Relaxed structures: Ga7P6As

A uniaxial stress strained Ga7P6As along [100]. Positive strain is tensile. Indices refer to the conventional cell of the ordered crystal (Imm2). On the cubic axes of the simpler crystal in which P and As aren't told apart, [100] is of the type <110>. The atoms and the rest of the lattice relaxed, so that the only stress is the imposed one.

Ga7P6As (Imm2), -2% uniaxial strain along [100], relaxed in PBE (VASP):
{"group": "Imm2", "cell": {"a": 3.84, "b": 27.424, "c": 5.579}, "sites": [["As", "2b", 0, 0.5, 0.7516], ["Ga", "2a", 0, 0, 0.9836], ["Ga", "4d", 0, 0.1434, 0.0011], ["Ga", "4d", 0, 0.285, 0.0006], ["Ga", "4d", 0, 0.4258, 0.0018], ["P", "4d", 0, 0.0729, 0.7508], ["P", "4d", 0, 0.2143, 0.7519], ["P", "4d", 0, 0.3557, 0.7513]]}

Ga7P6As (Imm2), -1% uniaxial strain along [100], relaxed in PBE (VASP):
{"group": "Imm2", "cell": {"a": 3.879, "b": 27.418, "c": 5.556}, "sites": [["As", "2b", 0, 0.5, 0.7508], ["Ga", "2a", 0, 0, 0.9844], ["Ga", "4d", 0, 0.1435, 0.0018], ["Ga", "4d", 0, 0.285, 0.0012], ["Ga", "4d", 0, 0.4258, 0.0025], ["P", "4d", 0, 0.0729, 0.7501], ["P", "4d", 0, 0.2143, 0.7512], ["P", "4d", 0, 0.3557, 0.7507]]}

Ga7P6As (Imm2), +1% uniaxial strain along [100], relaxed in PBE (VASP):
{"group": "Imm2", "cell": {"a": 3.958, "b": 27.409, "c": 5.51}, "sites": [["As", "2b", 0, 0.5, 0.7493], ["Ga", "2a", 0, 0, 0.9858], ["Ga", "4d", 0, 0.1434, 0.003], ["Ga", "4d", 0, 0.285, 0.0024], ["Ga", "4d", 0, 0.4258, 0.0039], ["P", "4d", 0, 0.0729, 0.7488], ["P", "4d", 0, 0.2143, 0.7499], ["P", "4d", 0, 0.3557, 0.7494]]}

Ga7P6As (Imm2), +2% uniaxial strain along [100], relaxed in PBE (VASP):
{"group": "Imm2", "cell": {"a": 3.997, "b": 27.406, "c": 5.488}, "sites": [["As", "2b", 0, 0.5, 0.2514], ["Ga", "2a", 0, 0, 0.0135], ["Ga", "4d", 0, 0.1434, 0.9964], ["Ga", "4d", 0, 0.285, 0.9969], ["Ga", "4d", 0, 0.4258, 0.9955], ["P", "4d", 0, 0.0729, 0.2519], ["P", "4d", 0, 0.2143, 0.2507], ["P", "4d", 0, 0.3557, 0.2513]]}

Ga7P6As (Imm2), +2% uniaxial strain along [100], other dimensions held, relaxed in PBE (VASP):
{"group": "Imm2", "cell": {"a": 3.997, "b": 27.414, "c": 5.534}, "sites": [["As", "2b", 0, 0.5, 0.2514], ["Ga", "2a", 0, 0, 0.0135], ["Ga", "4d", 0, 0.1434, 0.9964], ["Ga", "4d", 0, 0.285, 0.9971], ["Ga", "4d", 0, 0.4258, 0.9955], ["P", "4d", 0, 0.0729, 0.2518], ["P", "4d", 0, 0.2143, 0.2506], ["P", "4d", 0, 0.3557, 0.2511]]}
